Relaxed structures: AuPO4

In AuPO4, every P atom was replaced by As or Sb. Each began in the structure of AuPO4, and the atoms and the lattice relaxed within its symmetry.

AuPO4 (C2/c), relaxed in LDA (Quantum ESPRESSO):
{"group": "C2/c", "cell": {"a": 7.741, "b": 5.485, "c": 7.668, "beta": 97.04}, "sites": [["Au", "4c", 0.25, 0.25, 0], ["O", "8f", 0.0202, 0.2352, 0.0859], ["O", "8f", 0.1693, 0.0719, 0.7829], ["P", "4e", 0, 0.0785, 0.25]]}

AuAsO4 (C2/c), relaxed in LDA (Quantum ESPRESSO):
{"group": "C2/c", "cell": {"a": 8.076, "b": 5.698, "c": 7.682, "beta": 95.87}, "sites": [["As", "4e", 0, 0.0674, 0.25], ["Au", "4c", 0.25, 0.25, 0], ["O", "8f", 0.0202, 0.2374, 0.0668], ["O", "8f", 0.1845, 0.0865, 0.7782]]}

AuSbO4 (C2/c), relaxed in r2SCAN (VASP):
{"group": "C2/c", "cell": {"a": 8.712, "b": 7.016, "c": 6.49, "beta": 93.69}, "sites": [["Au", "4c", 0.25, 0.25, 0], ["O", "8f", 0.0267, 0.1848, 0.0276], ["O", "8f", 0.2174, 0.0653, 0.7681], ["Sb", "4e", 0, 0.0141, 0.75]]}

AuSbO4 (C2/c), relaxed in LDA (Quantum ESPRESSO):
{"group": "C2/c", "cell": {"a": 8.783, "b": 6.701, "c": 6.479, "beta": 93.04}, "sites": [["Au", "4c", 0.25, 0.25, 0], ["O", "8f", 0.0287, 0.1944, 0.0265], ["O", "8f", 0.2163, 0.0644, 0.7656], ["Sb", "4e", 0, 0.014, 0.75]]}

AuAsO4 (C2/c), held on the lattice of AuPO4, relaxed in r2SCAN (VASP):
{"group": "C2/c", "cell": {"a": 7.756, "b": 5.677, "c": 7.749, "beta": 97.51}, "sites": [["As", "4e", 0, 0.0798, 0.25], ["Au", "4c", 0.25, 0.25, 0], ["O", "8f", 0.0099, 0.2431, 0.0661], ["O", "8f", 0.187, 0.0813, 0.7767]]}

AuAsO4 (C2/c), held on the lattice of AuPO4, relaxed in PBEsol (VASP):
{"group": "C2/c", "cell": {"a": 7.675, "b": 5.983, "c": 7.637, "beta": 98.7}, "sites": [["As", "4e", 0, 0.0772, 0.25], ["Au", "4c", 0.25, 0.25, 0], ["O", "8f", 0.0083, 0.2338, 0.0613], ["O", "8f", 0.194, 0.0719, 0.781]]}

AuAsO4 (C2/c), held on the lattice of AuPO4, relaxed in LDA (Quantum ESPRESSO):
{"group": "C2/c", "cell": {"a": 7.734, "b": 5.502, "c": 7.661, "beta": 97.13}, "sites": [["As", "4e", 0, 0.0811, 0.25], ["Au", "4c", 0.25, 0.25, 0], ["O", "8f", 0.0092, 0.2494, 0.0613], ["O", "8f", 0.1896, 0.0851, 0.7734]]}
